Relaxed structures: CdSiNSb

Films of CdSiNSb with (11-20) faces were cut to different thicknesses. Each has the bulk's composition, and bare surfaces. Indices refer to the conventional cell of the ordered crystal (P3m1). The in-plane lattice was held at the bulk's, and all atoms relaxed.

CdSiNSb (P3m1), relaxed in r2SCAN (VASP):
{"group": "P3m1", "cell": {"a": 3.881, "c": 6.508}, "sites": [["Cd", "1b", "1/3", "2/3", 0.4419], ["N", "1a", 0, 0, 0.3414], ["Sb", "1b", "1/3", "2/3", 0.8855], ["Si", "1a", 0, 0, 0.0811]]}

The (11-20) surface of CdSiNSb (P3m1), 3.9 Å film, relaxed in r2SCAN (VASP):
8
Lattice="6.508 0 0 0 6.7223 0 0 0 14.9563" pbc="T T F"
Sb 0.758 3.636 5.933
Cd 3.286 3.641 6.91
N 4.492 1.965 7.49
Si 6.107 1.961 7.484
N 4.492 5.326 7.466
Si 6.107 5.323 7.472
Cd 3.286 0.28 8.046
Sb 0.758 0.275 9.023

The (11-20) surface of CdSiNSb (P3m1), 3.9 Å film, relaxed in PBE (Quantum ESPRESSO):
8
Lattice="6.5587 0 0 0 6.769 0 0 0 14.9563" pbc="T T F"
Sb 0.759 3.662 5.917
Cd 3.317 3.666 6.896
N 4.526 1.978 7.49
Si 6.155 1.975 7.484
N 4.526 5.363 7.467
Si 6.155 5.359 7.473
Cd 3.317 0.282 8.061
Sb 0.759 0.278 9.039

The (11-20) surface of CdSiNSb (P3m1), 5.9 Å film, relaxed in r2SCAN (VASP):
12
Lattice="6.508 0 0 0 6.7223 0 0 0 16.9126" pbc="T T F"
Sb 0.643 3.123 6.126
Si 6.064 5.332 6.783
N 4.446 5.505 6.809
Cd 3.278 3.66 6.9
Sb 0.879 0.129 8.456
Cd 3.764 0.184 8.456
N 4.364 2.354 8.456
Si 6.06 2.426 8.456
Cd 3.278 3.66 10.013
Si 6.064 5.332 10.129
N 4.446 5.505 10.104
Sb 0.643 3.123 10.786

The (11-20) surface of CdSiNSb (P3m1), 5.9 Å film, relaxed in PBE (Quantum ESPRESSO):
12
Lattice="6.5587 0 0 0 6.769 0 0 0 16.9126" pbc="T T F"
Sb 0.644 3.139 6.109
Si 6.115 5.36 6.79
N 4.483 5.539 6.799
Cd 3.3 3.69 6.879
Sb 0.885 0.144 8.456
Cd 3.81 0.185 8.456
N 4.391 2.369 8.456
Si 6.101 2.458 8.456
Cd 3.3 3.69 10.034
Si 6.115 5.36 10.122
N 4.483 5.539 10.114
Sb 0.644 3.139 10.803

The (11-20) surface of CdSiNSb (P3m1), 7.8 Å film, relaxed in r2SCAN (VASP):
16
Lattice="6.508 0 0 0 6.7223 0 0 0 18.8688" pbc="T T F"
Sb 0.631 3.178 6.004
Si 6.048 5.284 6.911
Cd 3.185 3.612 7.033
N 4.431 5.414 7.027
Si 6.055 2.366 8.266
N 4.375 2.303 8.418
Sb 0.836 0.101 8.537
Cd 3.725 0.148 8.539
Sb 0.836 3.463 10.332
Cd 3.725 3.509 10.33
N 4.375 5.664 10.451
Si 6.055 5.727 10.602
Cd 3.185 0.251 11.836
N 4.431 2.053 11.842
Si 6.048 1.923 11.958
Sb 0.631 6.539 12.865

The (11-20) surface of CdSiNSb (P3m1), 7.8 Å film, relaxed in PBE (Quantum ESPRESSO):
16
Lattice="6.5587 0 0 0 6.769 0 0 0 18.8688" pbc="T T F"
Sb 0.633 3.202 5.974
Si 6.101 5.314 6.914
Cd 3.209 3.638 7.004
N 4.468 5.445 7.014
Si 6.097 2.39 8.252
N 4.402 2.318 8.401
Sb 0.839 0.109 8.544
Cd 3.766 0.148 8.524
Sb 0.839 3.494 10.325
Cd 3.766 3.532 10.344
N 4.402 5.702 10.468
Si 6.097 5.774 10.617
Cd 3.209 0.253 11.865
N 4.468 2.061 11.855
Si 6.101 1.929 11.955
Sb 0.633 6.587 12.895

The (11-20) surface of CdSiNSb (P3m1), 9.8 Å film, relaxed in r2SCAN (VASP):
20
Lattice="6.508 0 0 0 6.7223 0 0 0 20.8251" pbc="T T F"
Sb 0.6 3.129 6.065
Si 5.993 5.267 6.851
N 4.381 5.401 7.019
Cd 3.153 3.594 7.115
Si 6.037 2.353 8.345
Sb 0.84 0.096 8.395
N 4.355 2.297 8.534
Cd 3.704 0.127 8.581
Sb 0.815 3.391 10.413
Cd 3.735 3.475 10.413
N 4.427 5.666 10.413
Si 6.11 5.681 10.413
Cd 3.704 0.127 12.244
N 4.355 2.297 12.291
Sb 0.84 0.096 12.431
Si 6.037 2.353 12.48
Cd 3.153 3.594 13.71
N 4.381 5.401 13.806
Si 5.993 5.267 13.974
Sb 0.6 3.129 14.76

The (11-20) surface of CdSiNSb (P3m1), 9.8 Å film, relaxed in PBE (Quantum ESPRESSO):
20
Lattice="6.5587 0 0 0 6.769 0 0 0 20.8251" pbc="T T F"
Sb 0.602 3.147 6.036
Si 6.046 5.298 6.839
N 4.418 5.434 6.993
Cd 3.18 3.621 7.075
Si 6.079 2.378 8.331
Sb 0.844 0.102 8.384
N 4.381 2.312 8.515
Cd 3.745 0.126 8.555
Sb 0.816 3.416 10.413
Cd 3.775 3.497 10.413
N 4.453 5.708 10.413
Si 6.153 5.722 10.413
Cd 3.745 0.126 12.27
N 4.381 2.312 12.31
Sb 0.844 0.102 12.441
Si 6.079 2.378 12.494
Cd 3.18 3.621 13.75
N 4.418 5.434 13.832
Si 6.046 5.298 13.986
Sb 0.602 3.147 14.79
